Relaxed structures: ZnGeN2

In ZnGeN2, every Zn atom was replaced by Mg, Cd or Sn. Each began in the structure of ZnGeN2, and the atoms and the lattice relaxed within its symmetry.

CdGeN2 (P21/c), held on the lattice of ZnGeN2, relaxed in PBE (GPAW):
{"group": "P2_1/c", "cell": {"a": 5.555, "b": 6.457, "c": 5.538, "beta": 91.22}, "sites": [["Cd", "4e", 0.3559, 0.1352, 0.6246], ["Ge", "4e", 0.1406, 0.6448, 0.5968], ["N", "4e", 0.1895, 0.1093, 0.9567], ["N", "4e", 0.2526, 0.6452, 0.9089]]}
